Relaxed structures: PtNiSi

In PtNiSi, every Pt atom was replaced by Co or Ir. Each began in the structure of PtNiSi, and the atoms and the lattice relaxed within its symmetry.

PtNiSi (Amm2), relaxed in PBEsol (VASP):
{"group": "Amm2", "cell": {"a": 3.392, "b": 11.043, "c": 6.175}, "sites": [["Ni", "2a", 0, 0, 0.2533], ["Ni", "4e", 0.5, 0.1808, 0.2161], ["Pt", "2b", 0.5, 0, 0.5914], ["Pt", "4d", 0, 0.1404, 0.8695], ["Si", "2b", 0.5, 0, 0.0099], ["Si", "4d", 0, 0.1603, 0.4871]]}

CoNiSi (Amm2), spin-polarized, relaxed in PBEsol (VASP):
{"group": "Amm2", "cell": {"a": 3.267, "b": 10.128, "c": 5.926}, "sites": [["Co", "2b", 0.5, 0, 0.4008], ["Co", "4d", 0, 0.1287, 0.1291], ["Ni", "2a", 0, 0, 0.7409], ["Ni", "4e", 0.5, 0.2001, 0.8009], ["Si", "2b", 0.5, 0, 0.0052], ["Si", "4d", 0, 0.1668, 0.4965]]}

CoNiSi (Amm2), held on the lattice of PtNiSi, spin-polarized, relaxed in PBEsol (VASP):
{"group": "Amm2", "cell": {"a": 3.392, "b": 11.043, "c": 6.175}, "sites": [["Co", "2b", 0.5, 0, 0.6032], ["Co", "4d", 0, 0.1278, 0.8667], ["Ni", "2a", 0, 0, 0.2674], ["Ni", "4e", 0.5, 0.1926, 0.1997], ["Si", "2b", 0.5, 0, 0.9953], ["Si", "4d", 0, 0.172, 0.5007]]}
